Relaxed structures: GaAlAsP

A uniaxial stress strained GaAlAsP along [100]. Positive strain is tensile. Indices refer to the conventional cell of the ordered crystal (Cm). The atoms and the rest of the lattice relaxed, so that the only stress is the imposed one.

GaAlAsP (Cm), -1.5% uniaxial strain along [100], relaxed in r2SCAN:
{"group": "Cm", "cell": {"a": 6.719, "b": 11.867, "c": 6.809, "beta": 108.83}, "sites": [["Al", "2a", 0.1762, 0.5, 0.0048], ["Al", "4b", 0.1728, 0.3377, 0.506], ["As", "2a", 0.2913, 0, 0.8744], ["As", "4b", 0.291, 0.1682, 0.3744], ["Ga", "2a", 0.1594, 0, 0.4961], ["Ga", "4b", 0.162, 0.171, 0.9951], ["P", "2a", 0.2902, 0.5, 0.3743], ["P", "4b", 0.2907, 0.3347, 0.8747]]}

GaAlAsP (Cm), -1.5% uniaxial strain along [100], relaxed in PBEsol:
{"group": "Cm", "cell": {"a": 6.709, "b": 11.852, "c": 6.8, "beta": 108.82}, "sites": [["Al", "2a", 0.1765, 0.5, 0.0049], ["Al", "4b", 0.173, 0.3379, 0.5064], ["As", "2a", 0.291, 0, 0.8742], ["As", "4b", 0.2907, 0.1681, 0.3741], ["Ga", "2a", 0.1592, 0, 0.496], ["Ga", "4b", 0.1619, 0.1711, 0.9948], ["P", "2a", 0.2904, 0.5, 0.3742], ["P", "4b", 0.2908, 0.3346, 0.875]]}

GaAlAsP (Cm), +1.5% uniaxial strain along [100], relaxed in r2SCAN:
{"group": "Cm", "cell": {"a": 6.923, "b": 11.759, "c": 6.828, "beta": 110.08}, "sites": [["Al", "2a", 0.1746, 0.5, 0.0036], ["Al", "4b", 0.171, 0.3378, 0.5048], ["As", "2a", 0.2928, 0, 0.8757], ["As", "4b", 0.2927, 0.1682, 0.3758], ["Ga", "2a", 0.1575, 0, 0.4953], ["Ga", "4b", 0.1604, 0.171, 0.9942], ["P", "2a", 0.2923, 0.5, 0.3751], ["P", "4b", 0.2923, 0.3347, 0.8754]]}

GaAlAsP (Cm), +1.5% uniaxial strain along [100], relaxed in PBEsol:
{"group": "Cm", "cell": {"a": 6.913, "b": 11.738, "c": 6.818, "beta": 110.09}, "sites": [["Al", "2a", 0.1747, 0.5, 0.0036], ["Al", "4b", 0.1711, 0.338, 0.5051], ["As", "2a", 0.2924, 0, 0.8756], ["As", "4b", 0.2925, 0.1681, 0.3755], ["Ga", "2a", 0.1573, 0, 0.4951], ["Ga", "4b", 0.1601, 0.1712, 0.9939], ["P", "2a", 0.2927, 0.5, 0.3751], ["P", "4b", 0.2927, 0.3346, 0.8758]]}

GaAlAsP (Cm), +3% uniaxial strain along [100], relaxed in r2SCAN:
{"group": "Cm", "cell": {"a": 7.026, "b": 11.713, "c": 6.836, "beta": 110.65}, "sites": [["Al", "2a", 0.1739, 0.5, 0.003], ["Al", "4b", 0.1702, 0.3378, 0.5042], ["As", "2a", 0.2934, 0, 0.8763], ["As", "4b", 0.2935, 0.1682, 0.3765], ["Ga", "2a", 0.1567, 0, 0.4948], ["Ga", "4b", 0.1597, 0.171, 0.9937], ["P", "2a", 0.2931, 0.5, 0.3755], ["P", "4b", 0.293, 0.3347, 0.8758]]}

GaAlAsP (Cm), +3% uniaxial strain along [100], relaxed in PBEsol:
{"group": "Cm", "cell": {"a": 7.015, "b": 11.689, "c": 6.825, "beta": 110.69}, "sites": [["Al", "2a", 0.174, 0.5, 0.0029], ["Al", "4b", 0.1702, 0.3381, 0.5044], ["As", "2a", 0.2931, 0, 0.8763], ["As", "4b", 0.2933, 0.1681, 0.3763], ["Ga", "2a", 0.1564, 0, 0.4946], ["Ga", "4b", 0.1594, 0.1712, 0.9934], ["P", "2a", 0.2936, 0.5, 0.3755], ["P", "4b", 0.2935, 0.3346, 0.8762]]}

GaAlAsP (Cm), +3% uniaxial strain along [100], other dimensions held, relaxed in r2SCAN:
{"group": "Cm", "cell": {"a": 7.026, "b": 11.81, "c": 6.842, "beta": 110.01}, "sites": [["Al", "2a", 0.1741, 0.5, 0.0032], ["Al", "4b", 0.1703, 0.3378, 0.5043], ["As", "2a", 0.2932, 0, 0.876], ["As", "4b", 0.2934, 0.1681, 0.3763], ["Ga", "2a", 0.1568, 0, 0.4949], ["Ga", "4b", 0.1598, 0.171, 0.9939], ["P", "2a", 0.293, 0.5, 0.3755], ["P", "4b", 0.2929, 0.3347, 0.8757]]}

GaAlAsP (Cm), +3% uniaxial strain along [100], other dimensions held, relaxed in PBEsol:
{"group": "Cm", "cell": {"a": 7.015, "b": 11.792, "c": 6.833, "beta": 110.01}, "sites": [["Al", "2a", 0.1742, 0.5, 0.0031], ["Al", "4b", 0.1704, 0.338, 0.5046], ["As", "2a", 0.2929, 0, 0.876], ["As", "4b", 0.2932, 0.168, 0.3761], ["Ga", "2a", 0.1565, 0, 0.4947], ["Ga", "4b", 0.1595, 0.1712, 0.9935], ["P", "2a", 0.2935, 0.5, 0.3756], ["P", "4b", 0.2933, 0.3346, 0.8761]]}
